Relaxed structures: CoGa

In CoGa, every Co atom was replaced by Mn, Ni or Ru. Each began in the structure of CoGa, and the atoms and the lattice relaxed within its symmetry.

CoGa (Pm-3m), relaxed in PBE (VASP):
{"group": "Pm-3m", "cell": {"a": 2.883}, "sites": [["Co", "1a", 0, 0, 0], ["Ga", "1b", 0.5, 0.5, 0.5]]}

MnGa (Pm-3m), spin-polarized, unstable to distortion according to a learned potential, relaxed in PBE (VASP):
{"group": "Pm-3m", "cell": {"a": 2.958}, "sites": [["Ga", "1b", 0.5, 0.5, 0.5], ["Mn", "1a", 0, 0, 0]]}

MnGa (Pm-3m), spin-polarized, unstable to distortion according to a learned potential, relaxed in PBEsol (GPAW):
{"group": "Pm-3m", "cell": {"a": 2.924}, "sites": [["Ga", "1b", 0.5, 0.5, 0.5], ["Mn", "1a", 0, 0, 0]]}

NiGa (Pm-3m), relaxed in PBEsol (GPAW):
{"group": "Pm-3m", "cell": {"a": 2.881}, "sites": [["Ga", "1b", 0.5, 0.5, 0.5], ["Ni", "1a", 0, 0, 0]]}

RuGa (Pm-3m), relaxed in PBE (VASP):
{"group": "Pm-3m", "cell": {"a": 3.03}, "sites": [["Ga", "1b", 0.5, 0.5, 0.5], ["Ru", "1a", 0, 0, 0]]}

RuGa (Pm-3m), held on the lattice of CoGa, relaxed in PBE (VASP):
{"group": "Pm-3m", "cell": {"a": 2.883}, "sites": [["Ga", "1b", 0.5, 0.5, 0.5], ["Ru", "1a", 0, 0, 0]]}

RuGa (Pm-3m), held on the lattice of CoGa, relaxed in PBEsol (GPAW):
{"group": "Pm-3m", "cell": {"a": 2.855}, "sites": [["Ga", "1b", 0.5, 0.5, 0.5], ["Ru", "1a", 0, 0, 0]]}

RuGa (Pm-3m), held on the lattice of CoGa, relaxed in r2SCAN (VASP):
{"group": "Pm-3m", "cell": {"a": 2.843}, "sites": [["Ga", "1b", 0.5, 0.5, 0.5], ["Ru", "1a", 0, 0, 0]]}
